Relaxed structures from a DFT study of Ni on Al's site in AlF3 (R-3c)

They can include metastable forms and reference structures, such as a clean host or a free molecule. Learned potentials proposed many of the starting structures, and made any amorphous part.

A periodic cell (Al15F48Ni, charge -1, atomic moments summing to 2 μB), relaxed in r2SCAN:
64
Lattice="-4.884 -8.4593 0 -9.768 0 0 -4.884 -2.8198 -8.323" pbc="T T T"
F -14.228 -9.873 -7.275
F -16.085 -8.117 -7.273
F -11.191 -8.13 -7.294
F -13.637 -7.39 -7.276
F -8.758 -7.326 -7.272
F -11.734 -5.676 -7.263
F -6.899 -5.629 -7.295
F -8.814 -3.919 -7.264
F -11.207 -3.161 -7.291
F -9.185 -9.779 -7.203
F -13.641 -4.073 -7.202
F -6.475 -3.066 -7.207
Al -14.65 -8.46 -6.246
Al -9.748 -8.456 -6.242
Al -12.214 -4.247 -6.241
Al -7.335 -4.216 -6.243
F -15.664 -9.522 -5.209
F -10.778 -9.538 -5.21
F -13.223 -8.809 -5.209
F -15.062 -7.051 -5.208
F -10.202 -7.044 -5.203
F -8.33 -5.317 -5.204
F -10.764 -4.56 -5.203
F -5.88 -4.57 -5.217
F -12.635 -2.811 -5.213
F -8.333 -8.742 -5.133
F -13.172 -5.333 -5.138
F -7.793 -2.849 -5.13
Al -14.649 -5.639 -4.163
Al -9.766 -5.639 -4.162
Al -12.208 -1.41 -4.163
Al -7.324 -1.41 -4.163
F -11.74 -8.431 -3.193
F -6.36 -5.946 -3.188
F -11.198 -2.535 -3.191
F -6.897 -8.468 -3.112
F -13.652 -6.711 -3.109
F -8.767 -6.719 -3.123
F -11.202 -5.962 -3.122
F -9.329 -4.235 -3.123
F -4.47 -4.228 -3.118
F -6.308 -2.471 -3.115
F -3.867 -1.757 -3.116
F -8.753 -1.741 -3.114
Al -12.197 -7.062 -2.082
Al -7.317 -7.032 -2.083
Al -9.783 -2.824 -2.083
Al -4.881 -2.819 -2.08
F -13.057 -8.213 -1.119
F -10.719 -7.361 -1.061
F -5.89 -7.207 -1.124
F -7.798 -5.603 -1.063
F -10.774 -3.953 -1.054
F -3.446 -3.162 -1.052
F -10.347 -1.502 -1.121
F -5.303 -1.406 -1.051
F -8.325 -8.12 -1.036
F -12.634 -5.651 -1.03
F -5.895 -3.888 -1.049
F -8.34 -3.148 -1.031
Al -12.208 -4.23 -0.001
Al -7.324 -4.23 -0.001
Ni -9.766 0 -0.002
Al -4.881 0 -0.001

A periodic cell (Al15F48Ni, charge +1), relaxed in r2SCAN:
64
Lattice="-4.884 -8.4593 0 -9.768 0 0 -4.884 -2.8198 -8.323" pbc="T T T"
F -14.244 -9.874 -7.284
F -9.201 -9.922 -7.293
F -16.079 -8.104 -7.283
F -11.179 -8.147 -7.307
F -13.629 -7.399 -7.284
F -8.756 -7.406 -7.278
F -11.801 -5.63 -7.278
F -6.889 -5.609 -7.306
F -13.753 -3.984 -7.288
F -8.74 -3.881 -7.279
F -11.231 -3.162 -7.306
F -6.334 -3.01 -7.285
Al -14.65 -8.459 -6.241
Al -9.786 -8.434 -6.223
Al -7.339 -4.261 -6.221
Al -12.173 -4.226 -6.222
F -15.667 -9.527 -5.2
F -10.773 -9.541 -5.22
F -13.216 -8.805 -5.201
F -8.345 -8.806 -5.217
F -15.068 -7.044 -5.201
F -10.224 -7.038 -5.2
F -13.219 -5.286 -5.217
F -8.328 -5.34 -5.2
F -5.889 -4.563 -5.216
F -10.746 -4.544 -5.2
F -12.638 -2.818 -5.218
F -7.737 -2.826 -5.216
Al -14.65 -5.64 -4.162
Al -9.766 -5.64 -4.162
Al -12.208 -1.41 -4.162
Al -7.324 -1.41 -4.163
F -11.794 -8.451 -3.112
F -6.896 -8.46 -3.109
F -13.644 -6.717 -3.109
F -8.788 -6.735 -3.123
F -6.314 -5.994 -3.109
F -11.206 -5.939 -3.124
F -9.307 -4.242 -3.125
F -4.465 -4.235 -3.125
F -11.186 -2.473 -3.109
F -6.316 -2.474 -3.125
F -3.866 -1.752 -3.126
F -8.758 -1.74 -3.107
Al -7.359 -7.053 -2.103
Al -12.194 -7.019 -2.103
Al -9.745 -2.846 -2.102
Al -4.882 -2.82 -2.085
F -13.194 -8.27 -1.043
F -8.3 -8.116 -1.017
F -10.792 -7.396 -1.046
F -5.777 -7.297 -1.039
F -12.644 -5.672 -1.017
F -7.73 -5.65 -1.045
F -10.775 -3.872 -1.047
F -5.904 -3.879 -1.041
F -3.453 -3.175 -1.043
F -8.353 -3.132 -1.017
F -10.326 -1.36 -1.036
F -5.287 -1.405 -1.042
Ni -14.649 -8.458 -0.001
Al -9.766 -8.459 -0.001
Al -12.208 -4.229 -0.001
Al -7.324 -4.23 -0.001

A periodic cell (Al15F48Ni, charge +1, atomic moments summing to 1.9 μB), relaxed in r2SCAN:
64
Lattice="-4.884 -8.4593 0 -9.768 0 0 -4.884 -2.8198 -8.323" pbc="T T T"
Al -12.207 -7.048 -8.321
Al -7.324 -7.047 -8.322
Al -9.767 -2.819 -8.321
Ni -4.884 -2.819 -8.322
F -14.249 -9.877 -7.277
F -16.074 -8.093 -7.279
F -11.167 -8.127 -7.3
F -13.621 -7.405 -7.278
F -8.75 -7.395 -7.268
F -11.806 -5.622 -7.279
F -6.898 -5.598 -7.312
F -13.745 -3.985 -7.29
F -8.786 -3.892 -7.25
F -11.248 -3.15 -7.315
F -6.402 -3.066 -7.261
F -9.238 -9.9 -7.232
Al -14.649 -8.458 -6.238
Al -9.776 -8.412 -6.208
Al -7.359 -4.25 -6.212
Al -12.166 -4.22 -6.218
F -15.673 -9.512 -5.195
F -10.773 -9.539 -5.223
F -13.219 -8.813 -5.199
F -8.351 -8.779 -5.178
F -15.056 -7.04 -5.199
F -10.233 -7.028 -5.19
F -8.326 -5.351 -5.197
F -13.219 -5.272 -5.214
F -5.901 -4.567 -5.208
F -10.741 -4.536 -5.202
F -12.64 -2.806 -5.229
F -7.764 -2.84 -5.168
Al -12.209 -9.867 -4.159
Al -9.764 -5.633 -4.16
Al -4.883 -5.637 -4.16
Al -2.44 -1.408 -4.158
F -6.891 -8.469 -3.085
F -11.768 -8.436 -3.147
F -13.629 -6.708 -3.114
F -8.79 -6.733 -3.119
F -6.312 -6.005 -3.105
F -11.203 -5.921 -3.124
F -9.298 -4.238 -3.127
F -4.473 -4.233 -3.122
F -11.184 -2.498 -3.141
F -6.313 -2.463 -3.12
F -3.862 -1.759 -3.122
F -8.76 -1.731 -3.091
Al -7.368 -7.055 -2.101
Al -12.174 -7.022 -2.112
Al -9.76 -2.854 -2.104
Al -4.883 -2.817 -2.081
F -13.136 -8.213 -1.06
F -10.754 -7.385 -1.067
F -10.781 -3.887 -1.052
F -10.297 -1.377 -1.081
F -8.293 -8.124 -1.009
F -5.791 -7.288 -1.022
F -12.634 -5.676 -1.012
F -7.727 -5.652 -1.042
F -5.91 -3.873 -1.043
F -3.457 -3.181 -1.041
F -8.364 -3.148 -1.018
F -5.291 -1.399 -1.042

A periodic cell (Al15F48Ni, charge -3), relaxed in r2SCAN:
64
Lattice="-4.884 -8.4593 0 -9.768 0 0 -4.884 -2.8198 -8.323" pbc="T T T"
Al -14.644 -11.257 -8.319
Ni -14.189 -3.279 -7.379
F -14.195 -9.864 -7.255
F -16.069 -8.11 -7.27
F -11.177 -8.089 -7.295
F -13.591 -7.47 -7.291
F -8.751 -7.363 -7.295
F -11.747 -5.631 -7.303
F -6.983 -5.644 -7.264
F -14.213 -5.106 -7.255
F -8.839 -3.938 -7.283
F -11.133 -3.102 -7.263
F -9.189 -9.813 -7.23
F -6.59 -3.002 -7.233
Al -12.444 -4.153 -6.375
Al -9.74 -8.499 -6.275
Al -7.339 -4.172 -6.266
Al -14.633 -8.446 -6.245
F -15.638 -9.476 -5.189
F -10.785 -9.541 -5.225
F -13.211 -8.777 -5.199
F -10.159 -7.065 -5.205
F -15.041 -7.025 -5.227
F -8.35 -5.266 -5.201
F -10.802 -4.589 -5.238
F -5.95 -4.541 -5.155
F -8.325 -8.754 -5.143
F -13.148 -5.29 -5.065
F -12.547 -2.788 -5.07
F -7.823 -2.819 -5.11
Al -12.206 -9.849 -4.159
Al -9.799 -5.592 -4.181
Al -4.878 -5.604 -4.176
Al -7.297 -9.836 -4.126
F -11.694 -8.404 -3.239
F -6.353 -5.919 -3.208
F -11.183 -2.49 -3.156
F -6.9 -8.418 -3.13
F -13.654 -6.683 -3.118
F -8.746 -6.655 -3.119
F -11.207 -5.971 -3.117
F -9.382 -4.181 -3.118
F -4.474 -4.192 -3.106
F -6.296 -2.446 -3.117
F -8.732 -1.694 -3.112
F -3.868 -1.704 -3.081
Al -12.219 -7.077 -2.063
Al -4.875 -2.791 -2.074
Al -7.264 -7.004 -2.04
Al -9.782 -2.723 -2.021
F -13.009 -8.236 -1.16
F -8.343 -8.097 -1.052
F -10.689 -7.318 -1.061
F -5.88 -7.116 -1.107
F -7.811 -5.556 -1.074
F -8.283 -3.149 -1.11
F -3.444 -3.15 -1.052
F -10.387 -1.429 -1.144
F -5.312 -1.385 -1.056
F -12.614 -5.618 -1.04
F -10.759 -3.933 -1.03
F -5.875 -3.868 -1.05
Al -12.193 -4.216 -0.002
Al -7.324 -4.191 -0.006

A periodic cell (Al15F48Ni, charge -2, atomic moments summing to 1.1 μB), relaxed in r2SCAN:
64
Lattice="-4.884 -8.4593 0 -9.768 0 0 -4.884 -2.8198 -8.323" pbc="T T T"
Al -12.207 -7.05 -8.31
Al -7.325 -7.047 -8.31
Al -9.769 -2.82 -8.311
Ni -4.875 -2.817 -8.297
F -11.197 -8.159 -7.291
F -16.086 -8.111 -7.256
F -13.63 -7.389 -7.254
F -6.9 -5.625 -7.288
F -11.219 -3.185 -7.289
F -14.247 -9.877 -7.25
F -9.109 -9.748 -7.16
F -8.755 -7.297 -7.245
F -11.633 -5.732 -7.222
F -8.833 -3.929 -7.248
F -6.54 -3.016 -7.184
F -13.637 -4.364 -7.125
Al -14.649 -8.455 -6.234
Al -9.745 -8.464 -6.239
Al -12.215 -4.289 -6.222
Al -7.321 -4.201 -6.241
F -15.667 -9.508 -5.192
F -10.778 -9.542 -5.193
F -13.223 -8.812 -5.201
F -15.047 -7.043 -5.208
F -10.208 -7.042 -5.196
F -8.327 -5.312 -5.198
F -5.849 -4.55 -5.227
F -10.745 -4.542 -5.183
F -12.64 -2.811 -5.218
F -8.338 -8.717 -5.088
F -7.803 -2.859 -5.092
F -13.097 -5.358 -5.003
Al -2.443 -1.41 -4.151
Al -9.768 -5.635 -4.149
Al -4.883 -5.638 -4.149
Al -7.325 -1.409 -4.149
F -6.436 -5.919 -3.29
F -11.733 -8.418 -3.205
F -11.2 -2.554 -3.204
F -6.902 -8.469 -3.085
F -13.686 -6.726 -3.071
F -8.791 -6.73 -3.116
F -11.208 -5.964 -3.1
F -9.33 -4.231 -3.101
F -4.486 -4.235 -3.09
F -6.313 -2.466 -3.096
F -3.871 -1.771 -3.108
F -8.757 -1.734 -3.105
Al -12.214 -7.074 -2.058
Al -7.323 -6.994 -2.08
Al -9.788 -2.807 -2.053
Al -4.887 -2.824 -2.065
F -5.896 -6.957 -1.184
F -12.995 -8.258 -1.113
F -10.704 -7.349 -1.051
F -7.887 -5.555 -1.073
F -10.78 -3.974 -1.052
F -10.41 -1.521 -1.129
F -8.323 -8.098 -1.014
F -12.637 -5.648 -1.01
F -5.898 -3.894 -1.044
F -3.449 -3.164 -1.042
F -8.33 -3.127 -1.012
F -5.294 -1.403 -1.048

A periodic cell (Al15F48Ni, atomic moments summing to 1 μB), relaxed in r2SCAN:
64
Lattice="-4.884 -8.4593 0 -9.768 0 0 -4.884 -2.8198 -8.323" pbc="T T T"
F -14.236 -9.879 -7.287
F -16.083 -8.116 -7.28
F -11.176 -8.124 -7.296
F -13.631 -7.406 -7.283
F -8.746 -7.338 -7.267
F -11.782 -5.651 -7.279
F -6.874 -5.617 -7.316
F -13.682 -3.998 -7.26
F -8.74 -3.891 -7.292
F -11.205 -3.178 -7.298
F -6.334 -3.069 -7.292
F -9.212 -9.809 -7.222
Al -14.649 -8.466 -6.247
Al -9.747 -8.443 -6.235
Al -12.202 -4.238 -6.238
Al -7.32 -4.249 -6.246
F -15.664 -9.529 -5.211
F -10.772 -9.517 -5.198
F -13.219 -8.81 -5.207
F -8.329 -8.755 -5.15
F -15.062 -7.052 -5.208
F -10.206 -7.04 -5.203
F -13.202 -5.313 -5.188
F -8.325 -5.318 -5.213
F -10.767 -4.564 -5.204
F -5.877 -4.57 -5.227
F -12.642 -2.812 -5.232
F -7.725 -2.829 -5.22
Al -14.648 -5.646 -4.167
Al -9.764 -5.645 -4.167
Al -12.206 -1.416 -4.167
Al -7.322 -1.415 -4.167
F -11.199 -2.536 -3.18
F -11.8 -8.461 -3.116
F -6.886 -8.479 -3.101
F -13.651 -6.721 -3.108
F -8.763 -6.728 -3.131
F -11.204 -5.974 -3.121
F -6.327 -5.979 -3.146
F -9.324 -4.251 -3.13
F -4.466 -4.24 -3.126
F -6.307 -2.48 -3.129
F -8.755 -1.775 -3.138
F -3.864 -1.762 -3.122
Al -7.328 -7.053 -2.096
Al -12.21 -7.042 -2.086
Al -9.779 -2.846 -2.098
Al -4.878 -2.826 -2.087
F -5.848 -7.296 -1.073
F -7.746 -5.643 -1.053
F -10.781 -3.951 -1.067
F -3.445 -3.175 -1.054
F -10.316 -1.482 -1.111
F -13.188 -8.225 -1.045
F -8.323 -8.115 -1.037
F -10.787 -7.4 -1.045
F -12.655 -5.673 -1.018
F -5.896 -3.886 -1.049
F -8.349 -3.17 -1.038
F -5.292 -1.413 -1.047
Al -12.206 -4.236 -0.006
Al -7.322 -4.236 -0.006
Ni -9.756 -0.005 -0.01
Al -4.881 -0.006 -0.006

A periodic cell (Al15F48Ni, atomic moments summing to 3 μB), relaxed in r2SCAN:
64
Lattice="-4.884 -8.4593 0 -9.768 0 0 -4.884 -2.8198 -8.323" pbc="T T T"
F -14.236 -9.874 -7.278
F -16.082 -8.111 -7.278
F -11.184 -8.139 -7.304
F -13.632 -7.394 -7.279
F -8.753 -7.362 -7.268
F -11.764 -5.657 -7.267
F -6.894 -5.618 -7.304
F -8.781 -3.901 -7.267
F -11.221 -3.163 -7.304
F -9.221 -9.838 -7.24
F -13.674 -4.013 -7.24
F -6.403 -3.068 -7.24
Al -14.65 -8.459 -6.243
Al -9.764 -8.445 -6.234
Al -12.196 -4.239 -6.233
Al -7.338 -4.235 -6.233
F -15.666 -9.523 -5.204
F -10.778 -9.544 -5.222
F -13.22 -8.808 -5.205
F -8.339 -8.767 -5.167
F -15.064 -7.047 -5.205
F -10.214 -7.042 -5.203
F -13.188 -5.31 -5.166
F -8.327 -5.327 -5.202
F -10.755 -4.55 -5.203
F -5.879 -4.565 -5.222
F -12.639 -2.811 -5.222
F -7.77 -2.841 -5.166
Al -14.65 -5.64 -4.163
Al -9.766 -5.64 -4.163
Al -12.208 -1.41 -4.163
Al -7.324 -1.41 -4.163
F -11.762 -8.438 -3.16
F -6.344 -5.969 -3.16
F -11.192 -2.511 -3.159
F -6.892 -8.468 -3.104
F -13.653 -6.715 -3.104
F -8.776 -6.729 -3.122
F -11.205 -5.952 -3.123
F -9.318 -4.237 -3.122
F -4.468 -4.232 -3.12
F -6.312 -2.472 -3.121
F -3.866 -1.756 -3.121
F -8.754 -1.736 -3.104
Al -12.195 -7.044 -2.092
Al -7.335 -7.04 -2.092
Al -9.768 -2.834 -2.092
Al -4.881 -2.82 -2.083
F -13.129 -8.212 -1.085
F -10.751 -7.378 -1.057
F -5.858 -7.267 -1.085
F -7.767 -5.623 -1.058
F -10.778 -3.917 -1.057
F -10.311 -1.441 -1.085
F -8.31 -8.115 -1.02
F -12.638 -5.661 -1.022
F -5.899 -3.884 -1.046
F -3.449 -3.168 -1.048
F -8.348 -3.141 -1.021
F -5.295 -1.405 -1.048
Al -12.208 -4.23 -0.001
Al -7.323 -4.23 -0.001
Ni -9.766 0 -0.001
Al -4.882 0 -0.001

A periodic cell (Al37F114Ni, charge -1, atomic moments summing to 2 μB), relaxed in r2SCAN:
152
Lattice="0 0 -12.4844 7.326 9.8692 4.1615 12.21 -1.4099 -4.1615" pbc="T T T"
F 12.78 0.086 -15.523
Al 12.23 1.413 -14.559
F 6.326 0.335 -13.513
F 11.193 0.353 -13.509
F 8.755 1.066 -13.521
F 11.78 2.829 -13.519
F 13.648 1.134 -13.447
Al 4.872 0.006 -12.485
Al 9.767 -0.004 -12.483
Al 12.211 4.231 -12.488
F 10.78 -1.065 -11.438
F 3.455 -0.35 -11.444
F 8.336 -0.321 -11.42
F 5.299 1.41 -11.432
F 10.183 1.412 -11.439
F 3.449 3.166 -11.436
F 8.337 3.16 -11.442
F 13.227 3.169 -11.444
F 5.894 3.883 -11.442
F 10.777 3.895 -11.448
F 15.666 3.885 -11.446
F 12.63 5.642 -11.448
F 15.601 7.356 -11.42
F 17.955 8.206 -11.363
Al 4.878 2.822 -10.397
Al 9.772 2.824 -10.403
Al 14.657 2.819 -10.404
Al 12.209 7.056 -10.409
Al 17.082 7.066 -10.398
F 6.899 0.002 -9.359
F 11.793 0 -9.369
F 3.872 1.753 -9.358
F 8.753 1.76 -9.363
F 13.641 1.756 -9.367
F 6.312 2.48 -9.358
F 11.216 2.489 -9.387
F 4.453 4.223 -9.352
F 9.352 4.23 -9.361
F 14.232 4.229 -9.366
F 6.315 5.91 -9.387
F 11.197 5.985 -9.374
F 16.081 5.968 -9.357
F 8.75 6.701 -9.363
F 13.637 6.707 -9.365
F 11.793 8.465 -9.37
F 2.034 0 -9.348
F 16.615 8.433 -9.286
Al 2.438 1.413 -8.321
Al 7.326 1.411 -8.319
Al 12.206 1.409 -8.324
Al 4.895 5.647 -8.324
Al 14.651 5.641 -8.326
Al 9.767 5.652 -8.322
F 10.726 1.107 -7.36
F 3.457 0.344 -7.278
F 8.324 0.336 -7.289
F 13.227 0.352 -7.297
F 1.012 1.066 -7.276
F 5.894 1.068 -7.281
F 2.88 2.81 -7.258
F 7.742 2.823 -7.28
F 12.628 2.82 -7.286
F 5.897 4.574 -7.271
F 10.78 4.558 -7.294
F 15.658 4.566 -7.286
F 8.343 5.298 -7.275
F 13.219 5.297 -7.288
F 10.249 7.013 -7.258
F 5.295 7.052 -7.283
F 15.062 7.051 -7.282
F 13.223 8.805 -7.284
F 8.336 8.627 -7.2
Al 0 0 -6.242
Al 4.885 -0.005 -6.242
Al 9.776 0.019 -6.248
Al 7.331 4.233 -6.236
Al 12.205 4.226 -6.248
Al 9.76 8.44 -6.236
Al 14.651 8.464 -6.243
F 11.2 -0.168 -5.284
F 6.313 -0.346 -5.2
F 4.474 1.409 -5.202
F 9.287 1.446 -5.226
F 14.241 1.408 -5.202
F 6.317 3.162 -5.196
F 11.193 3.161 -5.209
F 3.878 3.893 -5.198
F 8.756 3.901 -5.19
F 13.638 3.885 -5.213
F 6.908 5.639 -5.198
F 11.794 5.637 -5.204
F 16.656 5.649 -5.226
F 13.642 7.391 -5.203
F 18.523 7.393 -5.208
F 6.309 8.108 -5.187
F 11.212 8.123 -5.195
F 16.079 8.115 -5.207
F 8.81 7.352 -5.124
Al 4.885 2.819 -4.158
Al 9.768 2.807 -4.162
Al 14.641 2.813 -4.16
Al 12.21 7.048 -4.165
Al 17.098 7.046 -4.163
Al 7.33 7.051 -4.16
F 2.921 0.027 -3.198
F 7.743 -0.005 -3.114
F 5.899 1.752 -3.119
F 10.786 1.758 -3.121
F 3.455 2.492 -3.127
F 8.339 2.474 -3.11
F 13.221 2.549 -3.097
F 5.304 4.23 -3.118
F 10.184 4.229 -3.123
F 15.083 4.236 -3.133
F 8.32 5.97 -3.097
F 13.224 5.98 -3.126
F 5.895 6.703 -3.117
F 10.783 6.699 -3.121
F 15.664 6.706 -3.126
F 7.743 8.459 -3.115
F 12.637 8.458 -3.125
F 17.502 8.46 -3.137
Al 2.454 1.394 -2.086
Al 7.327 1.403 -2.075
Al 4.879 5.641 -2.08
Al 9.764 5.636 -2.081
Al 14.658 5.637 -2.087
F 1.581 0.253 -1.121
F 3.935 1.104 -1.064
F 14.237 7.049 -1.052
F 11.2 8.78 -1.065
F 6.906 2.817 -1.036
F 3.87 4.574 -1.038
F 8.759 4.564 -1.036
F 13.642 4.576 -1.042
F 6.309 5.291 -1.04
F 11.199 5.3 -1.042
F 16.087 5.293 -1.048
F 9.353 7.047 -1.045
F 16.081 8.81 -1.04
F 8.755 9.525 -1.046
Ni 0 0 0
Al 7.324 4.229 0.003
Al 9.769 8.464 -0.002
Al 14.664 8.453 0.001
F 7.757 5.63 1.035
F 5.888 7.326 0.963
F 10.781 7.393 1.037
F 8.343 8.107 1.025
F 13.21 8.124 1.029
Al 7.306 7.047 2.075
F 6.755 8.374 3.039

A periodic cell (Al37F114Ni, charge +1), relaxed in r2SCAN:
152
Lattice="0 0 -12.4844 7.326 9.8692 4.1615 12.21 -1.4099 -4.1615" pbc="T T T"
F 12.764 -0.053 -15.615
Al 12.19 1.443 -14.535
F 6.303 0.344 -13.529
F 11.204 0.33 -13.547
F 8.758 1.059 -13.529
F 13.625 1.053 -13.543
F 11.771 2.833 -13.515
Al 4.88 -0.003 -12.484
Al 9.767 0.002 -12.481
Al 12.208 4.245 -12.47
F 8.334 -0.353 -11.456
F 3.411 -0.342 -11.46
F 10.193 1.412 -11.451
F 8.336 3.152 -11.451
F 5.896 3.887 -11.452
F 18.086 8.26 -11.453
F 10.781 -1.065 -11.449
F 5.285 1.405 -11.448
F 3.446 3.159 -11.446
F 13.22 3.163 -11.443
F 10.779 3.895 -11.433
F 15.67 3.904 -11.436
F 12.632 5.647 -11.432
F 15.697 7.4 -11.446
Al 4.879 2.823 -10.409
Al 9.763 2.822 -10.404
Al 14.652 2.824 -10.403
Al 17.075 7.015 -10.374
Al 12.211 7.055 -10.397
F 2.01 0.001 -9.385
F 6.9 0.003 -9.374
F 11.794 0 -9.359
F 13.646 1.747 -9.356
F 3.863 1.755 -9.367
F 8.754 1.75 -9.364
F 6.308 2.484 -9.373
F 11.187 2.475 -9.352
F 4.472 4.238 -9.368
F 9.337 4.244 -9.371
F 14.224 4.226 -9.356
F 6.322 6.014 -9.363
F 11.186 5.995 -9.358
F 16.08 5.958 -9.354
F 13.64 6.707 -9.355
F 11.785 8.463 -9.361
F 16.695 8.454 -9.383
F 8.736 6.744 -9.347
Al 2.444 1.41 -8.319
Al 7.311 1.416 -8.337
Al 12.212 1.412 -8.326
Al 4.883 5.644 -8.324
Al 9.763 5.641 -8.322
Al 14.639 5.63 -8.308
F 3.451 0.335 -7.289
F 8.316 0.332 -7.291
F 13.214 0.331 -7.261
F 10.785 1.047 -7.264
F 1.013 1.065 -7.287
F 5.887 1.073 -7.29
F 2.854 2.827 -7.293
F 7.744 2.819 -7.29
F 12.623 2.813 -7.279
F 5.9 4.589 -7.287
F 10.775 4.582 -7.277
F 15.656 4.567 -7.272
F 8.338 5.304 -7.285
F 13.213 5.296 -7.272
F 15.07 7.047 -7.281
F 5.325 7.086 -7.299
F 10.162 7.072 -7.283
F 8.225 8.713 -7.292
F 13.204 8.798 -7.275
Al 9.729 -0.001 -6.272
Al 0 0 -6.242
Al 4.888 0.002 -6.243
Al 7.331 4.231 -6.248
Al 12.205 4.228 -6.236
Al 9.806 8.46 -6.213
Al 14.648 8.457 -6.241
F 6.332 -0.34 -5.21
F 11.312 -0.254 -5.194
F 4.465 1.412 -5.203
F 9.374 1.386 -5.202
F 14.211 1.373 -5.186
F 6.323 3.163 -5.213
F 11.198 3.155 -5.199
F 3.879 3.891 -5.213
F 8.761 3.877 -5.207
F 13.635 3.869 -5.197
F 6.913 5.645 -5.206
F 11.792 5.64 -5.194
F 16.682 5.631 -5.191
F 8.75 7.411 -5.221
F 13.648 7.386 -5.195
F 18.523 7.394 -5.198
F 6.321 8.127 -5.224
F 11.219 8.127 -5.193
F 16.084 8.124 -5.195
Al 4.897 2.829 -4.176
Al 9.772 2.818 -4.162
Al 14.652 2.814 -4.161
Al 7.324 7.047 -4.158
Al 17.092 7.049 -4.165
Al 12.225 7.043 -4.147
F 2.841 0.005 -3.102
F 7.751 -0.005 -3.124
F 10.8 1.715 -3.137
F 5.895 1.752 -3.129
F 13.213 2.445 -3.121
F 3.455 2.5 -3.13
F 8.35 2.464 -3.127
F 5.311 4.233 -3.128
F 10.199 4.215 -3.113
F 15.064 4.22 -3.116
F 8.349 5.984 -3.133
F 13.228 5.975 -3.111
F 5.89 6.712 -3.128
F 10.782 6.708 -3.12
F 15.673 6.704 -3.118
F 7.742 8.459 -3.126
F 12.636 8.456 -3.11
F 17.526 8.457 -3.099
Al 2.461 1.443 -2.11
Al 7.325 1.404 -2.087
Al 4.884 5.634 -2.082
Al 9.773 5.637 -2.08
Al 14.656 5.635 -2.075
F 6.904 2.812 -1.052
F 8.757 4.564 -1.051
F 1.451 0.198 -1.033
F 3.84 1.058 -1.039
F 3.866 4.554 -1.048
F 13.64 4.572 -1.032
F 6.316 5.295 -1.042
F 11.2 5.307 -1.033
F 16.089 5.3 -1.039
F 9.343 7.047 -1.033
F 14.251 7.054 -1.036
F 11.202 8.812 -1.029
F 16.125 8.8 -1.025
F 8.755 9.524 -1.036
Ni 0 0 0
Al 7.327 4.214 -0.015
Al 9.769 8.457 -0.003
Al 14.656 8.462 0
F 7.764 5.626 1.031
F 10.778 7.4 1.044
F 13.233 8.115 1.045
F 5.91 7.406 1.059
F 8.332 8.129 1.062
Al 7.346 7.016 2.051
F 6.773 8.512 3.13
